Relaxed structures: TiTaGe2Si2

In TiTaGe2Si2, every Ta atom was replaced by Nb, Mo or Hf. Each began in the structure of TiTaGe2Si2, and the atoms and the lattice relaxed within its symmetry.

TiHfGe2Si2 (C2), held on the lattice of TiTaGe2Si2, relaxed in PBE (VASP):
{"group": "C2", "cell": {"a": 4.932, "b": 8.52, "c": 5.017, "beta": 119.24}, "sites": [["Ge", "2a", 0, 0.1625, 0], ["Ge", "2b", 0, 0.9095, 0.5], ["Hf", "2a", 0, 0.5009, 0], ["Si", "2a", 0, 0.836, 0], ["Si", "2b", 0, 0.5895, 0.5], ["Ti", "2b", 0, 0.2516, 0.5]]}
